Relaxed structures: InAl4As4Sb

Films of InAl4As4Sb with (11-20) faces were cut to different thicknesses. Each has the bulk's composition, and bare surfaces. Indices refer to the conventional cell of the ordered crystal (R3m). The in-plane lattice was held at the bulk's, and all atoms relaxed.

The (11-20) surface of InAl4As4Sb (R3m), 4.1 Å film, relaxed in HSE06:
20
Lattice="17.1213 0.0015 0 -1.0041 7.1089 0 0 0 15.0688" pbc="T T F"
As 1.715 4.054 6.14
Sb 11.951 5.496 6.065
As 15.984 1.276 6.373
As 8.908 2.598 6.389
As 4.965 6.971 6.358
Al -0.371 3.426 7.229
Al 9.693 4.741 7.243
Al 13.838 0.573 7.276
Al 6.752 1.964 7.309
In 2.62 6.23 7.26
Al 10.195 1.187 7.826
In 3.122 2.676 7.809
Al 13.336 4.127 7.793
Al 6.25 5.519 7.76
Al -0.873 6.981 7.839
As 5.467 3.417 8.711
As 15.482 4.83 8.696
As 8.406 6.153 8.68
As 2.218 0.499 8.929
Sb 12.453 1.941 9.004

The (11-20) surface of InAl4As4Sb (R3m), 4.1 Å film, relaxed in PBEsol:
20
Lattice="17.0805 0.0001 0 -1.0023 7.0961 0 0 0 15.0688" pbc="T T F"
As 1.706 4.056 6.137
Sb 11.912 5.498 6.052
As 4.951 6.952 6.342
As 15.935 1.286 6.354
As 8.885 2.591 6.369
Al 13.808 0.567 7.301
Al 6.743 1.945 7.324
Al -0.369 3.422 7.254
Al 9.678 4.719 7.264
In 2.619 6.217 7.278
Al 6.242 5.493 7.745
Al 10.179 1.171 7.805
In 3.12 2.669 7.791
Al 13.307 4.115 7.768
Al -0.87 6.97 7.815
As 5.452 3.404 8.727
As 15.434 4.834 8.714
As 8.384 6.139 8.7
As 2.207 0.508 8.932
Sb 12.414 1.95 9.017

The (11-20) surface of InAl4As4Sb (R3m), 4.1 Å film, relaxed in r2SCAN:
20
Lattice="17.1225 0.0022 0 -1.0039 7.1074 0 0 0 15.0688" pbc="T T F"
As 1.714 4.054 6.138
Sb 11.954 5.492 6.064
As 15.989 1.273 6.383
As 8.908 2.597 6.401
As 4.963 6.976 6.367
Al -0.368 3.423 7.225
Al 9.693 4.74 7.238
Al 13.84 0.574 7.271
Al 6.75 1.968 7.308
In 2.619 6.227 7.265
Al 10.195 1.186 7.831
In 3.121 2.674 7.804
Al 13.338 4.128 7.798
Al 6.248 5.522 7.76
Al -0.87 6.977 7.844
As 5.465 3.422 8.702
As 15.487 4.827 8.686
As 8.406 6.15 8.668
As 2.216 0.5 8.931
Sb 12.456 1.938 9.005

The (11-20) surface of InAl4As4Sb (R3m), 6.2 Å film, relaxed in HSE06:
30
Lattice="17.1213 0.0015 0 -1.0041 7.1089 0 0 0 17.1377" pbc="T T F"
Sb 12.122 5.267 6.11
As 1.886 3.829 6.153
As 16.182 1.084 6.367
As 8.992 2.504 6.372
As 5.184 6.802 6.358
Al 13.866 0.567 6.842
In 2.661 6.233 6.782
Al -0.37 3.386 6.938
Al 9.645 4.785 6.943
Al 6.707 1.989 6.984
Al 16.934 0.177 8.569
As 2.271 0.449 8.569
Al 9.767 1.591 8.569
Sb 12.426 1.941 8.569
In 2.786 3.022 8.569
As 5.447 3.404 8.569
Al 13.029 4.527 8.569
As 15.524 4.789 8.569
Al 5.934 5.893 8.569
As 8.42 6.191 8.569
Al 6.707 1.989 10.153
Al -0.37 3.386 10.2
Al 9.645 4.785 10.194
Al 13.866 0.567 10.296
In 2.661 6.233 10.356
As 16.182 1.084 10.771
As 8.992 2.504 10.766
As 5.184 6.802 10.78
As 1.886 3.829 10.984
Sb 12.122 5.267 11.028

The (11-20) surface of InAl4As4Sb (R3m), 6.2 Å film, relaxed in PBEsol:
30
Lattice="17.0805 0.0001 0 -1.0023 7.0961 0 0 0 17.1377" pbc="T T F"
As 1.89 3.811 6.149
Sb 12.099 5.25 6.1
As 5.182 6.78 6.346
As 16.152 1.074 6.355
As 8.974 2.493 6.357
In 2.664 6.212 6.802
Al 13.837 0.559 6.868
Al 6.691 1.977 7.004
Al -0.363 3.374 6.959
Al 9.63 4.768 6.963
Al 16.875 0.195 8.569
As 2.258 0.451 8.569
Al 9.715 1.606 8.569
Sb 12.379 1.954 8.569
In 2.766 3.027 8.569
As 5.423 3.409 8.569
Al 12.985 4.548 8.569
As 15.481 4.794 8.569
Al 5.906 5.898 8.569
As 8.393 6.189 8.569
Al 6.691 1.977 10.134
Al -0.363 3.374 10.179
Al 9.63 4.768 10.175
Al 13.837 0.559 10.27
In 2.664 6.212 10.335
As 16.152 1.074 10.783
As 8.974 2.493 10.78
As 5.182 6.78 10.791
As 1.89 3.811 10.989
Sb 12.099 5.25 11.038

The (11-20) surface of InAl4As4Sb (R3m), 6.2 Å film, relaxed in r2SCAN:
30
Lattice="17.1225 0.0022 0 -1.0039 7.1074 0 0 0 17.1377" pbc="T T F"
Sb 12.123 5.262 6.105
As 1.884 3.83 6.152
As 16.183 1.088 6.37
As 8.99 2.507 6.375
As 5.187 6.8 6.36
Al 13.868 0.568 6.829
In 2.663 6.235 6.781
Al -0.371 3.387 6.932
Al 9.642 4.785 6.937
Al 6.708 1.986 6.98
Al 16.937 0.179 8.569
As 2.269 0.453 8.569
Al 9.767 1.59 8.569
Sb 12.429 1.934 8.569
In 2.786 3.028 8.569
As 5.451 3.399 8.569
Al 13.034 4.524 8.569
As 15.528 4.79 8.569
Al 5.936 5.887 8.569
As 8.422 6.188 8.569
Al 6.708 1.986 10.157
Al -0.371 3.387 10.206
Al 9.642 4.785 10.201
Al 13.868 0.568 10.308
In 2.663 6.235 10.357
As 16.183 1.088 10.768
As 8.99 2.507 10.763
As 5.187 6.8 10.777
As 1.884 3.83 10.985
Sb 12.123 5.262 11.033

The (11-20) surface of InAl4As4Sb (R3m), 8.3 Å film, relaxed in HSE06:
40
Lattice="17.1213 0.0015 0 -1.0041 7.1089 0 0 0 19.2065" pbc="T T F"
Sb 12.084 5.283 5.995
As 1.886 3.845 6.075
As 16.187 1.08 6.382
As 9.027 2.483 6.41
As 5.162 6.807 6.371
Al 13.897 0.495 6.927
In 2.67 6.186 6.908
Al -0.302 3.351 7.029
Al 6.78 1.935 7.129
Al 9.702 4.736 7.067
Al 13.108 4.438 8.322
In 2.903 2.947 8.356
Al 16.976 0.109 8.5
Al 9.867 1.503 8.503
Al 5.969 5.82 8.476
As 2.295 0.42 8.646
Sb 12.508 1.885 8.648
As 5.52 3.353 8.647
As 15.561 4.74 8.602
As 8.435 6.136 8.625
As 16.063 1.186 10.605
As 8.937 2.582 10.581
As 1.793 3.975 10.56
Sb 12.006 5.439 10.559
As 5.017 6.907 10.56
Al 6.471 2.265 10.73
Al 16.474 3.663 10.707
Al 9.364 5.057 10.703
Al 13.61 0.883 10.885
In 2.401 6.501 10.85
Al 10.204 1.182 12.139
Al 6.278 5.489 12.078
Al -0.804 6.905 12.177
In 3.172 2.631 12.298
Al 13.395 4.049 12.28
As 5.664 3.253 12.836
As 15.685 4.634 12.824
As 8.525 6.037 12.797
As 2.388 0.29 13.131
Sb 12.586 1.729 13.211

The (11-20) surface of InAl4As4Sb (R3m), 8.3 Å film, relaxed in PBEsol:
40
Lattice="17.0805 0.0001 0 -1.0023 7.0961 0 0 0 19.2065" pbc="T T F"
Sb 12.053 5.273 5.977
As 1.891 3.83 6.071
As 16.154 1.071 6.375
As 9.015 2.47 6.403
As 5.147 6.792 6.362
In 2.667 6.162 6.941
Al 13.869 0.48 6.962
Al -0.287 3.335 7.058
Al 9.695 4.714 7.1
Al 6.773 1.921 7.16
Al 13.07 4.443 8.304
In 2.895 2.944 8.355
Al 16.924 0.116 8.502
Al 9.833 1.505 8.508
Al 5.942 5.818 8.475
As 15.519 4.738 8.606
As 8.405 6.129 8.628
As 2.283 0.423 8.66
Sb 12.471 1.891 8.666
As 5.502 3.356 8.655
As 1.782 3.971 10.547
Sb 11.97 5.439 10.54
As 16.02 1.19 10.601
As 8.907 2.581 10.578
As 5.001 6.904 10.552
Al 6.443 2.27 10.732
Al 16.423 3.664 10.704
Al 9.332 5.053 10.698
Al 13.572 0.895 10.902
In 2.394 6.492 10.851
Al 6.272 5.469 12.046
Al 10.196 1.166 12.106
Al -0.788 6.883 12.148
Al 13.368 4.028 12.244
In 3.168 2.614 12.266
As 5.648 3.244 12.845
As 15.653 4.619 12.832
As 8.514 6.018 12.804
As 2.392 0.282 13.135
Sb 12.554 1.725 13.23

The (11-20) surface of InAl4As4Sb (R3m), 8.3 Å film, relaxed in r2SCAN:
40
Lattice="17.1225 0.0022 0 -1.0039 7.1074 0 0 0 19.2065" pbc="T T F"
Sb 12.086 5.277 5.992
As 1.885 3.844 6.073
As 16.191 1.081 6.389
As 9.025 2.483 6.417
As 5.163 6.805 6.378
Al 13.9 0.498 6.907
In 2.67 6.186 6.906
Al -0.304 3.353 7.017
Al 6.776 1.937 7.116
Al 9.695 4.739 7.052
Al 13.112 4.438 8.327
In 2.903 2.952 8.357
Al 16.98 0.109 8.504
Al 9.866 1.5 8.506
Al 5.971 5.816 8.48
As 2.294 0.424 8.645
Sb 12.511 1.88 8.635
As 5.523 3.35 8.64
As 15.565 4.739 8.594
As 8.436 6.132 8.619
As 16.067 1.185 10.612
As 8.938 2.579 10.588
As 1.792 3.978 10.562
Sb 12.009 5.434 10.572
As 5.021 6.903 10.567
Al 6.473 2.262 10.726
Al 16.478 3.662 10.702
Al 9.365 5.054 10.701
In 2.401 6.505 10.849
Al 13.614 0.884 10.88
Al 6.274 5.49 12.09
Al 10.197 1.186 12.155
Al -0.806 6.907 12.19
In 3.172 2.632 12.301
Al 13.398 4.051 12.3
As 5.665 3.251 12.828
As 15.689 4.635 12.817
As 8.523 6.037 12.79
As 2.387 0.29 13.133
Sb 12.588 1.724 13.214
